Relaxed structures: SnSi2Ge3

In SnSi2Ge3, a fraction x of the Sn atoms was replaced by Pb. Every composition used one cell of 12 atoms with 2 of these sites, and the atoms and the lattice relaxed.

PbSi2Ge3 (I-4m2), relaxed in PBEsol (GPAW):
{"group": "I-4m2", "cell": {"a": 4.074, "c": 17.589}, "sites": [["Ge", "2c", 0, 0.5, 0.25], ["Ge", "4f", 0, 0.5, 0.5972], ["Pb", "2a", 0, 0, 0], ["Si", "4e", 0, 0, 0.3271]]}
